Ti4CoAl7 (Pmmm)

The starting structure is that of TiAl2 (Cmmm), with 1/8 of the Al replaced by Co in one ordered arrangement.

VASP relaxed the cell in PBE, with PBE PAW potentials (Al, Ti_sv, Co), a 450 eV cutoff, Gaussian smearing of 0.1 eV. A copy was also relaxed with the machine-learned potential MACE-MPA-0 and r2SCAN (VASP).

Computing times, on virtual CPUs of a shared server
Method | k-points | One run
PBE (VASP) | 8×8×3 | 3.9 min on 4 CPUs
r2SCAN (VASP) | 8×8×3 | 8.7 min on 16 CPUs
MACE-MPA-0 | n/a | under 1 s on 1 CPU
One run is the wall time to compute the 12-atom cell from scratch, at fixed geometry with those k-points, plus any analysis of its bands, orbitals and charges, which differs between methods.

The density of states is a broadened average over interpolated bands, and can be 20% or more from the value at the Fermi level itself. Bulk Ti4CoAl7 was computed with parallel spins. At its relaxed geometry under PBE, one antiparallel start ends about 15 meV per magnetic atom lower, so the moment, gap and stability given are not the ground state's. The k-mesh alone can make changes of about 3% in the density of states, so its trend here is hardly resolved.

The crystal is orthorhombic (Pmmm). Its primitive cell in extended XYZ format, in Å:
12
Lattice="3.8933 0 0 0 3.9811 0 0 0 11.9362" pbc="T T T"
Al 1.947 0 0
Al 0 1.991 0
Al 1.947 1.991 2.127
Al 1.947 1.991 9.809
Al 1.947 1.991 5.968
Al 0 1.991 7.841
Al 0 1.991 4.095
Ti 1.947 0 4.133
Ti 1.947 0 7.803
Ti 0 0 10.011
Ti 0 0 1.925
Co 0 0 5.968

Property | Method and value
Formation energy (eV/atom) | PBE gives −0.406, MACE-MPA-0 gives −0.413
Bulk modulus (GPa) | MACE-MPA-0 gives 134
Density of states within 0.4 eV of E_F (states/eV per atom) | PBE gives 0.67, r2SCAN gives 0.52

At 0 K, MACE-MPA-0 finds no imaginary vibration in a supercell of 48 atoms.